Computed properties of Ta3TiCr2Pt2 (I4mm)

This crystal was modelled from Nb2MoPt (P4/mmm) by replacing Nb by Ti, then replacing 75% of the Ti by Ta in an ordered pattern, then replacing Mo by Cr.

How was it computed?
We optimised the atoms and lattice with plane-wave r2SCAN in our DFT code, keeping the symmetry. For comparison we relaxed it with the hybrid HSE06 (our DFT code) and PBEsol (our DFT code).

Computing times, on virtual CPUs of a shared AMD EPYC server
Method | k-points | One run
r2SCAN (our DFT code) | 8×8×8 | 1.8 min on 1 CPU
r2SCAN (GPAW) | 8×8×8 | not given
PBEsol (our DFT code) | 8×8×8 | 67 s on 1 CPU
r2SCAN (our DFT code, second run) | 8×8×8 | 2.6 min on 2 CPUs
HSE06 (our DFT code) | 7×7×7 | 1.7 min on 8 CPUs
PBEsol+DMFT (w2dynamics) | 8×8×8 | not given
One run is the wall time to compute the 8-atom cell from scratch, at fixed geometry with those k-points, plus any analysis of its bands, orbitals and charges, which differs between methods. DMFT's k-points and times are for primitive cells, which can have fewer atoms, and one run covers its bands and all the iterations of its loop.

The properties listed below are for a state with no moment on Cr. HSE06 tends to make a metal's bands too wide and its moments too large, so a GGA is often nearer to measurement. The density of states is a broadened average over interpolated bands, and can be 20% or more from the value at the Fermi level itself.

Where are the atoms?
data_Ta3TiCr2Pt2
_symmetry_space_group_name_H-M 'I4mm'
_symmetry_Int_Tables_number 107
_cell_length_a 4.452
_cell_length_b 4.452
_cell_length_c 12.433
_cell_angle_alpha 90
_cell_angle_beta 90
_cell_angle_gamma 90
loop_
_atom_site_label
_atom_site_fract_x
_atom_site_fract_y
_atom_site_fract_z
Ta1 0 0 0.115
Ta2 0 0 0.6156
Ta3 0 0 0.3842
Ti1 0 0 0.8836
Cr1 0 0.5 0.4992
Pt1 0 0.5 0.2516

What does the calculation predict?
Property | Method and value
Formation energy (eV/atom) | r2SCAN gives −0.332, HSE06 gives −0.238, PBEsol gives −0.346
Volume per atom (Å³) | r2SCAN gives 15.40, HSE06 gives 15.35, PBEsol gives 15.12
Bulk modulus (GPa) | PBEsol gives 236
Density of states at E_F (states/eV per atom) | r2SCAN gives 0.69, HSE06 gives 0.56, PBEsol gives 0.74
Shear modulus (GPa) | PBEsol gives 61
Debye temperature from elasticity (K) | PBEsol gives 275

It has no band gap in r2SCAN. It has none in HSE06 either. Dynamical mean-field theory (PBEsol+DMFT in w2dynamics; U = 4.5 eV and J = 0.7 eV on Cr d; U = 3.7 eV and J = 0.57 eV on Ti d) describes the paramagnet at 600 K. Such results depend on U and J. The paramagnet is a Fermi liquid. It has a mass enhancement of 1.1 and no large unscreened d moment.

What is known of its stability?
At 0 K, PBEsol finds no imaginary vibration at the zone centre, though the machine-learned potential MACE-MPA-0 finds it unstable, with imaginary vibration at the zone centre (down to 40i cm⁻¹).